Orthorhombic OsFe5Pt2 from first principles

OsFe5Pt2 was derived from RuFe5Pt2 (Cmmm; itself made from Fe3Pt by substitution) by replacing Ru by Os.

Method
VASP relaxed the cell in PBE, with PBE PAW potentials (Fe, Os, Pt), a 500 eV cutoff, Gaussian smearing of 0.1 eV. That geometry also served for r2SCAN (VASP). A copy was also relaxed with the machine-learned potential MACE-MPA-0.

Computing times, on virtual CPUs of a shared server
Method | k-points | Work | Runs | Total CPU time
PBE (VASP) | 7×7×10 | 4 cells of 8 atoms, relaxed | 29 | 7 h
r2SCAN (VASP) | 7×7×10 | 2 cells of 8 atoms, fixed geometry | 10 | 82 min
MACE-MPA-0 | n/a | 4 cells of 8 atoms, relaxed, some with phonons and elastic constants | 118 | 1.6 min
This crystal was computed as one of a series. A total includes any relaxation, mostly from another method's geometry, and further runs for band edges, spin states, other properties or references, whose cells and meshes can differ.

The density of states is a broadened average over interpolated bands, and can be 20% or more from the value at the Fermi level itself. Bulk OsFe5Pt2 was computed with parallel spins. At its relaxed geometry under PBE, one antiparallel start ends within 15 meV per magnetic atom, so the true order is left open.

Structure
The crystal is orthorhombic, Cmmm (No. 65), with a = 7.384 Å, b = 7.501 Å, c = 3.751 Å. Its sites are Fe 4e (1/4, 1/4, 0), 4h (0.246, 0, 1/2), 2b (0, 1/2, 0); Os 2a (0, 0, 0); Pt 4j (0, 0.255, 1/2).

Properties
Property | Method and value
Formation energy (eV/atom) | PBE gives −0.002, MACE-MPA-0 gives −0.010
Spin moment per atom (μB) | PBE gives 1.45, r2SCAN gives 1.94
Volume per atom (Å³) | PBE gives 12.99, MACE-MPA-0 gives 13.25
Bulk modulus (GPa) | MACE-MPA-0 gives 192
Density of states at E_F (states/eV per atom) | PBE gives 1.21, r2SCAN gives 1.08

It has no band gap in PBE, and the states at the Fermi level are mainly Fe d.

Stability
At 0 K, MACE-MPA-0 finds no imaginary vibration in a supercell of 64 atoms.